Relaxed structures: AlBN2

Hydrostatic pressure was applied to AlBN2. The atoms and the lattice relaxed at each pressure.

AlBN2 (P-4m2), relaxed in WC (ABINIT):
{"group": "P-4m2", "cell": {"a": 2.798, "c": 4.126}, "sites": [["Al", "1a", 0, 0, 0], ["B", "1c", 0.5, 0.5, 0.5], ["N", "2g", 0, 0.5, 0.7096]]}

AlBN2 (P-4m2), relaxed in r2SCAN-L (VASP):
{"group": "P-4m2", "cell": {"a": 2.803, "c": 4.116}, "sites": [["Al", "1a", 0, 0, 0], ["B", "1c", 0.5, 0.5, 0.5], ["N", "2g", 0, 0.5, 0.7118]]}

AlBN2 (P-4m2), relaxed in LAK (VASP):
{"group": "P-4m2", "cell": {"a": 2.813, "c": 4.119}, "sites": [["Al", "1a", 0, 0, 0], ["B", "1c", 0.5, 0.5, 0.5], ["N", "2g", 0, 0.5, 0.7127]]}

AlBN2 (P-4m2), at 2.5 GPa, relaxed in WC (ABINIT):
{"group": "P-4m2", "cell": {"a": 2.789, "c": 4.115}, "sites": [["Al", "1a", 0, 0, 0], ["B", "1c", 0.5, 0.5, 0.5], ["N", "2g", 0, 0.5, 0.7094]]}

AlBN2 (P-4m2), at 2.5 GPa, relaxed in r2SCAN-L (VASP):
{"group": "P-4m2", "cell": {"a": 2.794, "c": 4.105}, "sites": [["Al", "1a", 0, 0, 0], ["B", "1c", 0.5, 0.5, 0.5], ["N", "2g", 0, 0.5, 0.7116]]}

AlBN2 (P-4m2), at 2.5 GPa, relaxed in LAK (VASP):
{"group": "P-4m2", "cell": {"a": 2.803, "c": 4.109}, "sites": [["Al", "1a", 0, 0, 0], ["B", "1c", 0.5, 0.5, 0.5], ["N", "2g", 0, 0.5, 0.7125]]}

AlBN2 (P-4m2), at 5 GPa, relaxed in WC (ABINIT):
{"group": "P-4m2", "cell": {"a": 2.78, "c": 4.105}, "sites": [["Al", "1a", 0, 0, 0], ["B", "1c", 0.5, 0.5, 0.5], ["N", "2g", 0, 0.5, 0.7093]]}

AlBN2 (P-4m2), at 5 GPa, relaxed in r2SCAN-L (VASP):
{"group": "P-4m2", "cell": {"a": 2.785, "c": 4.095}, "sites": [["Al", "1a", 0, 0, 0], ["B", "1c", 0.5, 0.5, 0.5], ["N", "2g", 0, 0.5, 0.7114]]}

AlBN2 (P-4m2), at 5 GPa, relaxed in LAK (VASP):
{"group": "P-4m2", "cell": {"a": 2.794, "c": 4.099}, "sites": [["Al", "1a", 0, 0, 0], ["B", "1c", 0.5, 0.5, 0.5], ["N", "2g", 0, 0.5, 0.7123]]}

AlBN2 (P-4m2), at 7.5 GPa, relaxed in r2SCAN (VASP):
{"group": "P-4m2", "cell": {"a": 2.775, "c": 4.082}, "sites": [["Al", "1a", 0, 0, 0], ["B", "1c", 0.5, 0.5, 0.5], ["N", "2g", 0, 0.5, 0.7111]]}

AlBN2 (P-4m2), at 7.5 GPa, relaxed in PBEsol (Quantum ESPRESSO):
{"group": "P-4m2", "cell": {"a": 2.769, "c": 4.098}, "sites": [["Al", "1a", 0, 0, 0], ["B", "1c", 0.5, 0.5, 0.5], ["N", "2g", 0, 0.5, 0.7085]]}

AlBN2 (P-4m2), at 7.5 GPa, relaxed in WC (ABINIT):
{"group": "P-4m2", "cell": {"a": 2.771, "c": 4.095}, "sites": [["Al", "1a", 0, 0, 0], ["B", "1c", 0.5, 0.5, 0.5], ["N", "2g", 0, 0.5, 0.7091]]}

AlBN2 (P-4m2), at 7.5 GPa, relaxed in r2SCAN-L (VASP):
{"group": "P-4m2", "cell": {"a": 2.776, "c": 4.086}, "sites": [["Al", "1a", 0, 0, 0], ["B", "1c", 0.5, 0.5, 0.5], ["N", "2g", 0, 0.5, 0.7113]]}

AlBN2 (P-4m2), at 7.5 GPa, relaxed in LAK (VASP):
{"group": "P-4m2", "cell": {"a": 2.786, "c": 4.089}, "sites": [["Al", "1a", 0, 0, 0], ["B", "1c", 0.5, 0.5, 0.5], ["N", "2g", 0, 0.5, 0.7121]]}

AlBN2 (P-4m2), at 7.5 GPa, relaxed in LDA (SIESTA):
{"group": "P-4m2", "cell": {"a": 2.749, "c": 4.061}, "sites": [["Al", "1a", 0, 0, 0], ["B", "1c", 0.5, 0.5, 0.5], ["N", "2g", 0, 0.5, 0.7097]]}

AlBN2 (P-4m2), at 10 GPa, relaxed in WC (ABINIT):
{"group": "P-4m2", "cell": {"a": 2.763, "c": 4.086}, "sites": [["Al", "1a", 0, 0, 0], ["B", "1c", 0.5, 0.5, 0.5], ["N", "2g", 0, 0.5, 0.709]]}

AlBN2 (P-4m2), at 10 GPa, relaxed in r2SCAN-L (VASP):
{"group": "P-4m2", "cell": {"a": 2.768, "c": 4.076}, "sites": [["Al", "1a", 0, 0, 0], ["B", "1c", 0.5, 0.5, 0.5], ["N", "2g", 0, 0.5, 0.7111]]}

AlBN2 (P-4m2), at 10 GPa, relaxed in LAK (VASP):
{"group": "P-4m2", "cell": {"a": 2.777, "c": 4.079}, "sites": [["Al", "1a", 0, 0, 0], ["B", "1c", 0.5, 0.5, 0.5], ["N", "2g", 0, 0.5, 0.7119]]}
